Relaxed structures: PtPd2Cu

In PtPd2Cu, every Pt atom was replaced by Al or Sn. Each began in the structure of PtPd2Cu, and the atoms and the lattice relaxed within its symmetry.

PtPd2Cu (P4/mmm), relaxed in PBEsol (VASP):
{"group": "P4/mmm", "cell": {"a": 3.822, "c": 3.813}, "sites": [["Cu", "1c", 0.5, 0.5, 0], ["Pd", "2e", 0, 0.5, 0.5], ["Pt", "1a", 0, 0, 0]]}

PtPd2Cu (P4/mmm), relaxed in LDA (our DFT code):
{"group": "P4/mmm", "cell": {"a": 3.784, "c": 3.788}, "sites": [["Cu", "1c", 0.5, 0.5, 0], ["Pd", "2e", 0, 0.5, 0.5], ["Pt", "1a", 0, 0, 0]]}

PtPd2Cu (P4/mmm), relaxed in HSE06 (our DFT code):
{"group": "P4/mmm", "cell": {"a": 3.885, "c": 3.782}, "sites": [["Cu", "1c", 0.5, 0.5, 0], ["Pd", "2e", 0, 0.5, 0.5], ["Pt", "1a", 0, 0, 0]]}

AlPd2Cu (P4/mmm), relaxed in r2SCAN (our DFT code):
{"group": "P4/mmm", "cell": {"a": 3.968, "c": 3.45}, "sites": [["Al", "1a", 0, 0, 0], ["Cu", "1c", 0.5, 0.5, 0], ["Pd", "2e", 0, 0.5, 0.5]]}

AlPd2Cu (P4/mmm), relaxed in PBEsol (VASP):
{"group": "P4/mmm", "cell": {"a": 3.937, "c": 3.46}, "sites": [["Al", "1a", 0, 0, 0], ["Cu", "1c", 0.5, 0.5, 0], ["Pd", "2e", 0, 0.5, 0.5]]}

AlPd2Cu (P4/mmm), relaxed in LDA (our DFT code):
{"group": "P4/mmm", "cell": {"a": 3.897, "c": 3.427}, "sites": [["Al", "1a", 0, 0, 0], ["Cu", "1c", 0.5, 0.5, 0], ["Pd", "2e", 0, 0.5, 0.5]]}

AlPd2Cu (P4/mmm), relaxed in HSE06 (our DFT code):
{"group": "P4/mmm", "cell": {"a": 4.013, "c": 3.4}, "sites": [["Al", "1a", 0, 0, 0], ["Cu", "1c", 0.5, 0.5, 0], ["Pd", "2e", 0, 0.5, 0.5]]}

SnPd2Cu (P4/mmm), relaxed in r2SCAN (our DFT code):
{"group": "P4/mmm", "cell": {"a": 4.011, "c": 3.816}, "sites": [["Cu", "1c", 0.5, 0.5, 0], ["Pd", "2e", 0, 0.5, 0.5], ["Sn", "1a", 0, 0, 0]]}

SnPd2Cu (P4/mmm), relaxed in LDA (our DFT code):
{"group": "P4/mmm", "cell": {"a": 3.935, "c": 3.778}, "sites": [["Cu", "1c", 0.5, 0.5, 0], ["Pd", "2e", 0, 0.5, 0.5], ["Sn", "1a", 0, 0, 0]]}

SnPd2Cu (P4/mmm), relaxed in HSE06 (our DFT code):
{"group": "P4/mmm", "cell": {"a": 4.047, "c": 3.772}, "sites": [["Cu", "1c", 0.5, 0.5, 0], ["Pd", "2e", 0, 0.5, 0.5], ["Sn", "1a", 0, 0, 0]]}
